Relaxed structures: LaAg2BiO2Se2

In LaAg2BiO2Se2, every Bi atom was replaced by In or Sb. Each began in the structure of LaAg2BiO2Se2, and the atoms and the lattice relaxed within its symmetry.

LaAg2BiO2Se2 (P4mm), unstable to distortion according to a learned potential, relaxed in PBEsol (our DFT code):
{"group": "P4mm", "cell": {"a": 4.037, "c": 9.25}, "sites": [["Ag", "2c", 0, 0.5, 0.0009], ["Bi", "1b", 0.5, 0.5, 0.6284], ["La", "1a", 0, 0, 0.3653], ["O", "2c", 0, 0.5, 0.502], ["Se", "1a", 0, 0, 0.8049], ["Se", "1b", 0.5, 0.5, 0.2026]]}

LaAg2BiO2Se2 (P4mm), unstable to distortion according to a learned potential, relaxed in LAK (VASP):
{"group": "P4mm", "cell": {"a": 4.13, "c": 9.796}, "sites": [["Ag", "2c", 0, 0.5, 0.9986], ["Bi", "1b", 0.5, 0.5, 0.621], ["La", "1a", 0, 0, 0.372], ["O", "2c", 0, 0.5, 0.5027], ["Se", "1a", 0, 0, 0.8058], ["Se", "1b", 0.5, 0.5, 0.2057]]}

LaAg2BiO2Se2 (P4mm), unstable to distortion according to a learned potential, relaxed in vdW-DF2 (SIESTA):
{"group": "P4mm", "cell": {"a": 4.226, "c": 10.009}, "sites": [["Ag", "2c", 0, 0.5, 0.0009], ["Bi", "1b", 0.5, 0.5, 0.624], ["La", "1a", 0, 0, 0.3744], ["O", "2c", 0, 0.5, 0.4998], ["Se", "1a", 0, 0, 0.8008], ["Se", "1b", 0.5, 0.5, 0.2066]]}

LaAg2InO2Se2 (P4mm), unstable to distortion according to a learned potential, relaxed in PBEsol (our DFT code):
{"group": "P4mm", "cell": {"a": 4.01, "c": 9.138}, "sites": [["Ag", "2c", 0, 0.5, 0.0001], ["In", "1b", 0.5, 0.5, 0.6119], ["La", "1a", 0, 0, 0.3708], ["O", "2c", 0, 0.5, 0.5098], ["Se", "1a", 0, 0, 0.7999], ["Se", "1b", 0.5, 0.5, 0.2047]]}

LaAg2InO2Se2 (P4mm), unstable to distortion according to a learned potential, relaxed in LAK (VASP):
{"group": "P4mm", "cell": {"a": 4.09, "c": 9.681}, "sites": [["Ag", "2c", 0, 0.5, 0.9981], ["In", "1b", 0.5, 0.5, 0.6039], ["La", "1a", 0, 0, 0.3769], ["O", "2c", 0, 0.5, 0.5108], ["Se", "1a", 0, 0, 0.8], ["Se", "1b", 0.5, 0.5, 0.2084]]}

LaAg2InO2Se2 (P4mm), unstable to distortion according to a learned potential, relaxed in vdW-DF2 (SIESTA):
{"group": "P4mm", "cell": {"a": 4.2, "c": 9.949}, "sites": [["Ag", "2c", 0, 0.5, 0.0006], ["In", "1b", 0.5, 0.5, 0.6076], ["La", "1a", 0, 0, 0.3797], ["O", "2c", 0, 0.5, 0.5054], ["Se", "1a", 0, 0, 0.8003], ["Se", "1b", 0.5, 0.5, 0.2075]]}

LaAg2SbO2Se2 (P4mm), unstable to distortion according to a learned potential, relaxed in PBEsol (our DFT code):
{"group": "P4mm", "cell": {"a": 3.986, "c": 9.263}, "sites": [["Ag", "2c", 0, 0.5, 0.998], ["La", "1a", 0, 0, 0.364], ["O", "2c", 0, 0.5, 0.5075], ["Sb", "1b", 0.5, 0.5, 0.6227], ["Se", "1a", 0, 0, 0.8032], ["Se", "1b", 0.5, 0.5, 0.2062]]}

LaAg2SbO2Se2 (P4mm), unstable to distortion according to a learned potential, relaxed in LAK (VASP):
{"group": "P4mm", "cell": {"a": 4.071, "c": 9.842}, "sites": [["Ag", "2c", 0, 0.5, 0.9954], ["La", "1a", 0, 0, 0.3693], ["O", "2c", 0, 0.5, 0.5078], ["Sb", "1b", 0.5, 0.5, 0.6125], ["Se", "1a", 0, 0, 0.807], ["Se", "1b", 0.5, 0.5, 0.2118]]}

LaAg2SbO2Se2 (P4mm), unstable to distortion according to a learned potential, relaxed in vdW-DF2 (SIESTA):
{"group": "P4mm", "cell": {"a": 4.185, "c": 10.03}, "sites": [["Ag", "2c", 0, 0.5, 0.9979], ["La", "1a", 0, 0, 0.3732], ["O", "2c", 0, 0.5, 0.504], ["Sb", "1b", 0.5, 0.5, 0.6175], ["Se", "1a", 0, 0, 0.8017], ["Se", "1b", 0.5, 0.5, 0.2107]]}

LaAg2InO2Se2 (P4mm), held on the lattice of LaAg2BiO2Se2, relaxed in r2SCAN (our DFT code):
{"group": "P4mm", "cell": {"a": 4.066, "c": 9.489}, "sites": [["Ag", "2c", 0, 0.5, 0.9983], ["In", "1b", 0.5, 0.5, 0.6047], ["La", "1a", 0, 0, 0.3751], ["O", "2c", 0, 0.5, 0.511], ["Se", "1a", 0, 0, 0.8027], ["Se", "1b", 0.5, 0.5, 0.2058]]}

LaAg2InO2Se2 (P4mm), held on the lattice of LaAg2BiO2Se2, relaxed in PBEsol (our DFT code):
{"group": "P4mm", "cell": {"a": 4.037, "c": 9.25}, "sites": [["Ag", "2c", 0, 0.5, 0.0005], ["In", "1b", 0.5, 0.5, 0.6091], ["La", "1a", 0, 0, 0.3725], ["O", "2c", 0, 0.5, 0.5089], ["Se", "1a", 0, 0, 0.8029], ["Se", "1b", 0.5, 0.5, 0.2038]]}

LaAg2InO2Se2 (P4mm), held on the lattice of LaAg2BiO2Se2, relaxed in LAK (VASP):
{"group": "P4mm", "cell": {"a": 4.13, "c": 9.798}, "sites": [["Ag", "2c", 0, 0.5, 0.997], ["In", "1b", 0.5, 0.5, 0.6011], ["La", "1a", 0, 0, 0.3791], ["O", "2c", 0, 0.5, 0.5106], ["Se", "1a", 0, 0, 0.8029], ["Se", "1b", 0.5, 0.5, 0.2089]]}

LaAg2InO2Se2 (P4mm), held on the lattice of LaAg2BiO2Se2, relaxed in vdW-DF2 (SIESTA):
{"group": "P4mm", "cell": {"a": 4.226, "c": 10.011}, "sites": [["Ag", "2c", 0, 0.5, 0.001], ["In", "1b", 0.5, 0.5, 0.6061], ["La", "1a", 0, 0, 0.3808], ["O", "2c", 0, 0.5, 0.5044], ["Se", "1a", 0, 0, 0.8023], ["Se", "1b", 0.5, 0.5, 0.2069]]}
